Computed properties of Sc3BiSeS (Pmmm)

This crystal was derived from Sc3BiTe2 (Immm) by replacing Te by S, then making a 1 + 1 superlattice of S and Se (100) planes (on the ordered crystal's own axes).

VASP relaxed the cell in r2SCAN, with PBE PAW potentials (S, Sc_sv, Se, Bi_d), a 450 eV cutoff, Gaussian smearing of 0.1 eV. A copy was also relaxed with PBEsol (VASP) and the machine-learned potential SevenNet-l3i5.

Computing times, on virtual CPUs of a shared Intel Xeon server
Method | k-points | One run
r2SCAN (VASP) | 9×6×3 | 3.7 min on 4 CPUs
PBEsol (VASP) | 9×6×3 | 3.6 min on 2 CPUs
MGGAC (VASP) | 9×6×3 | 5.4 min on 2 CPUs
SevenNet-l3i5 | n/a | under 1 s on 1 CPU
One run is the wall time to compute the 12-atom cell from scratch, at fixed geometry with those k-points, plus any analysis of its bands, orbitals and charges, which differs between methods.

A machine-learned potential finds that this structure, once disturbed, distorts and gains at least 35 meV per atom. The formation energy's elemental references include the S8 molecule. The density of states is a broadened average over interpolated bands, and can be 20% or more from the value at the Fermi level itself.

Property | Method and value
Formation energy (eV/atom) | r2SCAN gives −1.502, PBEsol gives −1.380, SevenNet-l3i5 gives −1.340
Volume per atom (Å³) | r2SCAN gives 21.82, PBEsol gives 20.99, SevenNet-l3i5 gives 21.72
Density of states within 0.4 eV of E_F (states/eV per atom) | r2SCAN gives 0.54, PBEsol gives 0.53

It has no band gap in r2SCAN, and the states at the Fermi level are mainly Sc d. r2SCAN in the program GPAW has no result, as it didn't converge within the allowed steps.

At 0 K, SevenNet-l3i5 finds it unstable, with imaginary vibration at the zone centre (down to 64i cm⁻¹).

Orthorhombic, Pmmm (No. 47), with a = 3.925 Å, b = 5.645 Å, c = 11.816 Å
Sc 1e (0, 1/2, 0), 1d (1/2, 0, 1/2), 2r (0, 1/2, 0.3088), 2s (1/2, 0, 0.1802)
Se 2q (0, 0, 0.3357)
S 2t (1/2, 1/2, 0.1613)
Bi 1a (0, 0, 0), 1h (1/2, 1/2, 1/2)